Monoclinic CdGa2O4 from first principles

CdGa2O4 was derived from PbGa2O4 (Cc) by replacing Pb by Cd.

How was it computed?
Structure relaxed by PBEsol in the program VASP. Also run on that structure: the hybrid HSE06@PBE (GPAW). Relaxed separately: the machine-learned potential SevenNet-l3i5.

Computing times, on virtual CPUs of a shared server
Method | k-points | One run
PBEsol (VASP) | 6×6×3 | not given
mBJ (VASP) | 6×6×3 | not given
HSE06@PBE (GPAW) | 3×3×2 | 2.7 min on 4 CPUs
SevenNet-l3i5 | n/a | under 1 s on 1 CPU
One run is the wall time to compute the 14-atom cell from scratch, at fixed geometry with those k-points, plus any analysis of its bands, orbitals and charges, which differs between methods.

The relaxed crystal lies within 0.1 Å of the higher symmetry Ama2. In a test of crystals so near a higher symmetry, about one in twenty had stopped over 1 meV per atom short of its minimum.

Where are the atoms?
data_CdGa2O4
_symmetry_space_group_name_H-M 'Cc'
_symmetry_Int_Tables_number 9
_cell_length_a 5.277
_cell_length_b 8.455
_cell_length_c 8.328
_cell_angle_alpha 90
_cell_angle_beta 90.18
_cell_angle_gamma 90
loop_
_atom_site_label
_atom_site_fract_x
_atom_site_fract_y
_atom_site_fract_z
O1 0.2091 0.5006 0.495
O2 0.1901 0.163 0.0626
O3 0.1898 0.1647 0.4237
O4 0.1534 0.2449 0.7438
Ga1 0.0335 0.6832 0.4412
Ga2 0.0335 0.6826 0.0462
Cd1 0.4998 0.5112 0.2435

What does the calculation predict?
Method | Band gap (eV) | Formation energy (eV/atom) | Volume per atom (Å³) | Bulk modulus (GPa)
PBEsol | 0.99 | −1.616 | 13.27 | n/a
HSE06@PBE | 2.71 | n/a | n/a | n/a
SevenNet-l3i5 | n/a | −1.556 | 13.97 | 65

In PBEsol the gap is direct; the valence edge is mainly O p; the conduction edge is mainly Cd s, O s and Ga s. mBJ in the program VASP disagrees on the band gap, giving 3.40 eV. The tight-binding model GFN1-xTB has no result, as it relaxes the crystal to another structure.

What has been measured?
A sample of this composition has been made, with a cell that fits Fd-3m (quoted by Brik et al., 2014).

What is known of its stability?
At 0 K, SevenNet-l3i5 finds it unstable, with imaginary vibration in a supercell of 56 atoms (down to 61i cm⁻¹).